Relaxed structures: La2TeO6

In La2TeO6, every La atom was replaced by Sc, Y, Pr or Bi. Each began in the structure of La2TeO6, and the atoms and the lattice relaxed within its symmetry.

La2TeO6 (R-3), unstable to distortion according to a learned potential, relaxed in PBEsol (VASP):
{"group": "R-3", "cell": {"a": 5.813, "c": 13.112}, "sites": [["La", "6c", 0, 0, 0.252], ["O", "18f", 0.0369, 0.4258, 0.7504], ["Te", "3a", 0, 0, 0]]}

Y2TeO6 (R-3), held on the lattice of La2TeO6, relaxed in PBEsol (VASP):
{"group": "R-3", "cell": {"a": 5.813, "c": 13.112}, "sites": [["O", "18f", 0.0122, 0.2726, 0.0868], ["Te", "3a", 0, 0, 0], ["Y", "6c", 0, 0, 0.2311]]}
